Crystal record: HfSiGe2 (R3m)

This crystal was modelled from SnSiGe2 (R3m; itself made from SiGe by substitution) by replacing Sn by Hf.

The geometry is from PBEsol (GPAW, 550 eV cutoff) under symmetry constraints. Single-point runs followed with LAK (VASP).

Computing times, on virtual CPUs of a shared server
Method | k-points | One run
PBEsol (GPAW) | 10×10×10 | 4.3 min on 2 CPUs
LAK (VASP) | 10×10×10 | not given
One run is the wall time to compute the 4-atom cell from scratch, at fixed geometry with those k-points, plus any analysis of its bands, orbitals and charges, which differs between methods.

A machine-learned potential finds that this structure, once disturbed, distorts and gains at least 319 meV per atom. The density of states is a broadened average over interpolated bands, and can be 20% or more from the value at the Fermi level itself. The orbitals' densities at the program's own Fermi level add up to more than the PBEsol density of states. Two such values in three are over 10% too low, and some by half. The Fermi velocity is from interpolated bands, which at times puts it 10 to 20% too low.

Property | PBEsol | LAK
Band gap (eV) | 0.00 | 0.35
Formation energy (eV/atom) | 0.352 | n/a
Volume per atom (Å³) | 24.35 | n/a
Density of states at E_F (states/eV per atom) | 0.33 | n/a
Mean Fermi velocity (10⁵ m/s) | 2.2 | n/a

It has no band gap in PBEsol, and the states at the Fermi level are mainly Hf d and Ge p. The machine-learned potential SevenNet-0 has no result, as it relaxes the crystal to another structure.

At 0 K, local-orbital PBE in the program CP2K finds a vibration that is very soft or unstable. In PBEsol it is unstable against its elements.

data_HfSiGe2
_symmetry_space_group_name_H-M 'R3m'
_symmetry_Int_Tables_number 160
_cell_length_a 3.972
_cell_length_b 3.972
_cell_length_c 21.388
_cell_angle_alpha 90
_cell_angle_beta 90
_cell_angle_gamma 120
loop_
_atom_site_label
_atom_site_fract_x
_atom_site_fract_y
_atom_site_fract_z
Si1 0 0 0.0013
Ge1 0 0 0.6304
Ge2 0 0 0.114
Hf1 0 0 0.5042